Relaxed structures: Mg2SSe

In Mg2SSe, every Mg atom was replaced by Ca, Sr or Ba. Each began in the structure of Mg2SSe, and the atoms and the lattice relaxed within its symmetry.

Mg2SSe (R-3m), relaxed in PBEsol+D3(BJ) (GPAW):
{"group": "R-3m", "cell": {"a": 3.71, "c": 18.179}, "sites": [["Mg", "6c", 0, 0, 0.2466], ["S", "3b", 0, 0, 0.5], ["Se", "3a", 0, 0, 0]]}

Mg2SSe (R-3m), relaxed in r2SCAN-L (VASP):
{"group": "R-3m", "cell": {"a": 3.754, "c": 18.397}, "sites": [["Mg", "6c", 0, 0, 0.2467], ["S", "3b", 0, 0, 0.5], ["Se", "3a", 0, 0, 0]]}

Ca2SSe (R-3m), relaxed in PBEsol+D3(BJ) (GPAW):
{"group": "R-3m", "cell": {"a": 4.016, "c": 19.698}, "sites": [["Ca", "6c", 0, 0, 0.2469], ["S", "3b", 0, 0, 0.5], ["Se", "3a", 0, 0, 0]]}

Ca2SSe (R-3m), relaxed in r2SCAN-L (VASP):
{"group": "R-3m", "cell": {"a": 4.091, "c": 20.068}, "sites": [["Ca", "6c", 0, 0, 0.247], ["S", "3b", 0, 0, 0.5], ["Se", "3a", 0, 0, 0]]}

Sr2SSe (R-3m), relaxed in PBEsol+D3(BJ) (GPAW):
{"group": "R-3m", "cell": {"a": 4.251, "c": 20.848}, "sites": [["S", "3b", 0, 0, 0.5], ["Se", "3a", 0, 0, 0], ["Sr", "6c", 0, 0, 0.2471]]}

Ba2SSe (R-3m), relaxed in PBEsol+D3(BJ) (GPAW):
{"group": "R-3m", "cell": {"a": 4.511, "c": 22.118}, "sites": [["Ba", "6c", 0, 0, 0.2472], ["S", "3b", 0, 0, 0.5], ["Se", "3a", 0, 0, 0]]}

Ba2SSe (R-3m), relaxed in r2SCAN-L (VASP):
{"group": "R-3m", "cell": {"a": 4.597, "c": 22.54}, "sites": [["Ba", "6c", 0, 0, 0.2472], ["S", "3b", 0, 0, 0.5], ["Se", "3a", 0, 0, 0]]}
